Relaxed structures: MnSi

Biaxial strain was applied to MnSi in the (001) plane. Positive strain is tensile. The atoms and the rest of the lattice relaxed, so that the only stress is the imposed one.

MnSi (P213), -0.75% biaxial strain in the (001) plane, spin-polarized, relaxed in PBEsol:
{"group": "P2_12_12_1", "cell": {"a": 4.437, "b": 4.437, "c": 4.49}, "sites": [["Mn", "4a", 0.1119, 0.3871, 0.387], ["Si", "4a", 0.0949, 0.9039, 0.5955]]}

MnSi (P213), -1.5% biaxial strain in the (001) plane, spin-polarized, relaxed in PBEsol:
{"group": "P2_12_12_1", "cell": {"a": 4.403, "b": 4.403, "c": 4.511}, "sites": [["Mn", "4a", 0.1109, 0.387, 0.3868], ["Si", "4a", 0.0943, 0.903, 0.5957]]}

MnSi (P213), -2.25% biaxial strain in the (001) plane, spin-polarized, relaxed in PBEsol:
{"group": "P2_12_12_1", "cell": {"a": 4.37, "b": 4.37, "c": 4.534}, "sites": [["Mn", "4a", 0.1098, 0.3869, 0.3867], ["Si", "4a", 0.0934, 0.902, 0.5959]]}

MnSi (P213), -2.25% biaxial strain in the (001) plane, other dimensions held, spin-polarized, relaxed in PBEsol:
{"group": "P2_12_12_1", "cell": {"a": 4.37, "b": 4.37, "c": 4.47}, "sites": [["Mn", "4a", 0.1102, 0.3877, 0.3875], ["Si", "4a", 0.0942, 0.9027, 0.5961]]}
